Relaxed structures: CuGaSeTe

In CuGaSeTe, every Cu atom was replaced by Ag or Au. Each began in the structure of CuGaSeTe, and the atoms and the lattice relaxed within its symmetry.

CuGaSeTe (Cc), relaxed in PBEsol (VASP):
{"group": "Cc", "cell": {"a": 8.176, "b": 8.176, "c": 7.027, "beta": 124.99}, "sites": [["Cu", "4a", 0.1375, 0.138, 0.9997], ["Ga", "4a", 0.113, 0.3853, 0.5002], ["Se", "4a", 0.4943, 0.1292, 0.2508], ["Te", "4a", 0.0052, 0.1181, 0.2493]]}
